AgZnAsS4 (I-4)

This crystal was modelled from AgZnAsO4 (I-4) by replacing O by S.

Method
The geometry is from r2SCAN (our DFT code, 500 eV cutoff) under symmetry constraints. Single-point runs followed with the hybrid HSE06 (our DFT code) and PBEsol+U (Quantum ESPRESSO; U = 7 eV on Zn 3d with ortho-atomic projectors). Values from PBEsol (our DFT code) follow a separate relaxation.

Computing times, on virtual CPUs of a shared AMD EPYC server
Method | k-points | One run
r2SCAN (our DFT code) | 6×6×6 | 58 s on 1 CPU
PBEsol (our DFT code) | 6×6×6 | 34 s on 1 CPU
PBEsol+U (Quantum ESPRESSO) | 6×6×6 | not given
HSE06 (our DFT code) | 4×4×4 | 82 s on 1 CPU
DD-RSH-CAM (VASP) | 4×4×4 | not given
HSE06+BSE (VASP) | 8×8×8 | not given
One run is the wall time to compute the 7-atom cell from scratch, at fixed geometry with those k-points, plus any analysis of its bands, orbitals and charges, which differs between methods. One run of DD-RSH-CAM (VASP) leaves out the run for its permittivity. The time of a method with +BSE in its name includes its semilocal bands and screening, but not the run whose gap it borrows.

The formation energy's elemental references include the S8 molecule.

Structure
data_AgZnAsS4
_symmetry_space_group_name_H-M 'I-4'
_symmetry_Int_Tables_number 82
_cell_length_a 5.526
_cell_length_b 5.526
_cell_length_c 9.977
_cell_angle_alpha 90
_cell_angle_beta 90
_cell_angle_gamma 90
loop_
_atom_site_label
_atom_site_fract_x
_atom_site_fract_y
_atom_site_fract_z
S1 0.2679 0.2876 0.1341
Zn1 0.5 0 0.25
As1 0 0 0.5
Ag1 0 0 0

Zn has 4 S at 2.35 Å; Ag has 4 S at 2.55 Å; As has 4 S at 2.19 Å.

Properties
Band gap (eV): r2SCAN gives 1.79, HSE06 gives 2.57, PBEsol gives 1.40, PBEsol+U gives 1.36
Formation energy (eV/atom): r2SCAN gives −0.355, PBEsol gives −0.260
Volume per atom (Å³): r2SCAN gives 21.77, PBEsol gives 20.72
Mean static permittivity: r2SCAN gives 9.5, PBEsol gives 11.3
Bulk modulus (GPa): PBEsol gives 39
Harmonic-mean electron mass (m_e): PBEsol gives 0.238
Harmonic-mean hole mass (m_e): r2SCAN gives 1.11, PBEsol gives 1.21
Long-wavelength refractive index: r2SCAN gives 2.59, PBEsol gives 2.94
Shear modulus (GPa): PBEsol gives 23
Debye temperature from elasticity (K): PBEsol gives 277

In r2SCAN the gap is indirect; the valence edge is mainly S p and Ag d. Excitons were added by the Bethe-Salpeter equation (HSE06+BSE, in VASP), on r2SCAN bands moved rigidly to the gap of HSE06. In tests, such excitons' binding energies lay 10 to 90% above those of published calculations. The ions are held still. In a polar crystal their screening weakens the real binding, at times severalfold if it is well under 1 eV. HSE06's gap is often 1 to 3 eV too narrow in a wide-gap crystal, and about 1 eV in a thin film, which puts the excitons too low by as much, and an index up to 15% too high. In HSE06+BSE, the lowest direct exciton's binding energy is 0.37 eV and the lowest bright exciton's energy is 2.56 eV. The binding energy counts from the smallest direct gap, and that exciton is dark or weak.

Stability
At 0 K, r2SCAN finds no imaginary vibration at the zone centre.